Crystal record: W2O3Se3 (Cmm2)

This crystal was derived from Mo2O3S3 (Cmm2; itself made from WO3 by substitution) by replacing Mo by W, then replacing S by Se.

Structure relaxed by PBEsol in a DFT program. Relaxed separately: the machine-learned potential PET-MAD-S 1.6.

Computing times, on virtual CPUs of a shared Intel Xeon (Granite Rapids) server
Method | k-points | One run
PBEsol | 7×7×7 | 4.3 min on 1 CPU
r2SCAN | 7×7×7 | 6.1 min on 1 CPU
PET-MAD-S 1.6 | n/a | under 1 s on 1 CPU
One run is the wall time to compute the 8-atom cell from scratch, at fixed geometry with those k-points, plus any analysis of its bands, orbitals and charges, which differs between methods.

A machine-learned potential finds that this structure, once disturbed, distorts and gains at least 35 meV per atom.

Method | Formation energy (eV/atom) | Volume per atom (Å³)
PBEsol | −0.953 | 26.32
PET-MAD-S 1.6 | n/a | 27.80

It has no band gap in PBEsol.

At 0 K, PET-MAD-S 1.6 finds it unstable, with imaginary vibration at the zone centre (down to 65i cm⁻¹).

The crystal is orthorhombic (Cmm2). Its primitive cell in JSON:
{"lattice_angstrom": [[4.6739, 3.5212, 0.0], [-4.6739, 3.5212, 0.0], [0.0, 0.0, 6.3981]], "species": ["O", "O", "O", "Se", "Se", "Se", "W", "W"], "fractional": [[0.5, 0.5, 0.3531], [0.7351, 0.7351, 0.957], [0.2649, 0.2649, 0.957], [0.0, 0.0, 0.5526], [0.2293, 0.7707, 0.0958], [0.7707, 0.2293, 0.0958], [0.0, 0.0, 0.9018], [0.5, 0.5, 0.087]]}